Relaxed structures: IrCuAl

Hydrostatic pressure was applied to IrCuAl. The atoms and the lattice relaxed at each pressure.

IrCuAl (C2/m), unstable to distortion according to a learned potential, relaxed in PBE (VASP):
{"group": "C2/m", "cell": {"a": 8.759, "b": 4.257, "c": 5.061, "beta": 120.41}, "sites": [["Al", "4i", 0.1768, 0, 0.7647], ["Cu", "4i", 0.0126, 0.5, 0.7591], ["Ir", "4i", 0.1687, 0, 0.2584]]}

IrCuAl (C2/m), at 2 GPa, relaxed in r2SCAN (VASP):
{"group": "C2/m", "cell": {"a": 8.678, "b": 4.201, "c": 5.005, "beta": 120.7}, "sites": [["Al", "4i", 0.176, 0, 0.7646], ["Cu", "4i", 0.0131, 0.5, 0.7597], ["Ir", "4i", 0.1687, 0, 0.2589]]}

IrCuAl (C2/m), at 2 GPa, relaxed in PBE (VASP):
{"group": "C2/m", "cell": {"a": 8.722, "b": 4.244, "c": 5.046, "beta": 120.46}, "sites": [["Al", "4i", 0.1762, 0, 0.7647], ["Cu", "4i", 0.0128, 0.5, 0.7594], ["Ir", "4i", 0.1688, 0, 0.2592]]}

IrCuAl (C2/m), at 4 GPa, relaxed in r2SCAN (VASP):
{"group": "C2/m", "cell": {"a": 8.649, "b": 4.189, "c": 4.991, "beta": 120.74}, "sites": [["Al", "4i", 0.1755, 0, 0.7645], ["Cu", "4i", 0.0134, 0.5, 0.7599], ["Ir", "4i", 0.1688, 0, 0.2594]]}

IrCuAl (C2/m), at 4 GPa, relaxed in PBE (VASP):
{"group": "C2/m", "cell": {"a": 8.692, "b": 4.23, "c": 5.031, "beta": 120.53}, "sites": [["Al", "4i", 0.1756, 0, 0.7647], ["Cu", "4i", 0.0131, 0.5, 0.7597], ["Ir", "4i", 0.169, 0, 0.2598]]}

IrCuAl (C2/m), at 8 GPa, relaxed in r2SCAN (VASP):
{"group": "C2/m", "cell": {"a": 8.6, "b": 4.165, "c": 4.966, "beta": 120.84}, "sites": [["Al", "4i", 0.1746, 0, 0.7643], ["Cu", "4i", 0.0138, 0.5, 0.7605], ["Ir", "4i", 0.169, 0, 0.2601]]}

IrCuAl (C2/m), at 8 GPa, relaxed in PBE (VASP):
{"group": "C2/m", "cell": {"a": 8.634, "b": 4.205, "c": 5.003, "beta": 120.63}, "sites": [["Al", "4i", 0.1746, 0, 0.7645], ["Cu", "4i", 0.0136, 0.5, 0.7604], ["Ir", "4i", 0.1692, 0, 0.2607]]}
